Relaxed structures: Mg4Pd3Au

In Mg4Pd3Au, every Au atom was replaced by Zn or Cd. Each began in the structure of Mg4Pd3Au, and the atoms and the lattice relaxed within its symmetry.

Mg4Pd3Au (R-3m), relaxed in PBEsol (our DFT code):
{"group": "R-3m", "cell": {"a": 4.484, "c": 21.988}, "sites": [["Au", "3b", 0, 0, 0.5], ["Mg", "6c", 0, 0, 0.1233], ["Mg", "6c", 0, 0, 0.3734], ["Pd", "3a", 0, 0, 0], ["Pd", "6c", 0, 0, 0.2502]]}

Mg4Pd3Au (R-3m), relaxed in HSE06 (our DFT code):
{"group": "R-3m", "cell": {"a": 4.52, "c": 22.144}, "sites": [["Au", "3b", 0, 0, 0.5], ["Mg", "6c", 0, 0, 0.123], ["Mg", "6c", 0, 0, 0.3731], ["Pd", "3a", 0, 0, 0], ["Pd", "6c", 0, 0, 0.2499]]}

Mg4Pd3Au (R-3m), relaxed in optB88-vdW (SIESTA):
{"group": "R-3m", "cell": {"a": 4.541, "c": 22.276}, "sites": [["Au", "3b", 0, 0, 0.5], ["Mg", "6c", 0, 0, 0.1233], ["Mg", "6c", 0, 0, 0.3734], ["Pd", "3a", 0, 0, 0], ["Pd", "6c", 0, 0, 0.2504]]}

Mg4Pd3Zn (R-3m), relaxed in PBEsol (our DFT code):
{"group": "R-3m", "cell": {"a": 4.469, "c": 22.036}, "sites": [["Mg", "6c", 0, 0, 0.1229], ["Mg", "6c", 0, 0, 0.3728], ["Pd", "3a", 0, 0, 0], ["Pd", "6c", 0, 0, 0.2489], ["Zn", "3b", 0, 0, 0.5]]}

Mg4Pd3Zn (R-3m), relaxed in HSE06 (our DFT code):
{"group": "R-3m", "cell": {"a": 4.509, "c": 22.247}, "sites": [["Mg", "6c", 0, 0, 0.1221], ["Mg", "6c", 0, 0, 0.3721], ["Pd", "3a", 0, 0, 0], ["Pd", "6c", 0, 0, 0.2483], ["Zn", "3b", 0, 0, 0.5]]}

Mg4Pd3Zn (R-3m), relaxed in optB88-vdW (SIESTA):
{"group": "R-3m", "cell": {"a": 4.52, "c": 22.236}, "sites": [["Mg", "6c", 0, 0, 0.1226], ["Mg", "6c", 0, 0, 0.3725], ["Pd", "3a", 0, 0, 0], ["Pd", "6c", 0, 0, 0.2475], ["Zn", "3b", 0, 0, 0.5]]}

Mg4Pd3Cd (R-3m), relaxed in PBEsol (our DFT code):
{"group": "R-3m", "cell": {"a": 4.532, "c": 22.361}, "sites": [["Cd", "3b", 0, 0, 0.5], ["Mg", "6c", 0, 0, 0.1193], ["Mg", "6c", 0, 0, 0.37], ["Pd", "3a", 0, 0, 0], ["Pd", "6c", 0, 0, 0.248]]}

Mg4Pd3Cd (R-3m), relaxed in HSE06 (our DFT code):
{"group": "R-3m", "cell": {"a": 4.572, "c": 22.585}, "sites": [["Cd", "3b", 0, 0, 0.5], ["Mg", "6c", 0, 0, 0.1184], ["Mg", "6c", 0, 0, 0.3694], ["Pd", "3a", 0, 0, 0], ["Pd", "6c", 0, 0, 0.2474]]}

Mg4Pd3Cd (R-3m), relaxed in optB88-vdW (SIESTA):
{"group": "R-3m", "cell": {"a": 4.588, "c": 22.618}, "sites": [["Cd", "3b", 0, 0, 0.5], ["Mg", "6c", 0, 0, 0.1191], ["Mg", "6c", 0, 0, 0.3698], ["Pd", "3a", 0, 0, 0], ["Pd", "6c", 0, 0, 0.2475]]}
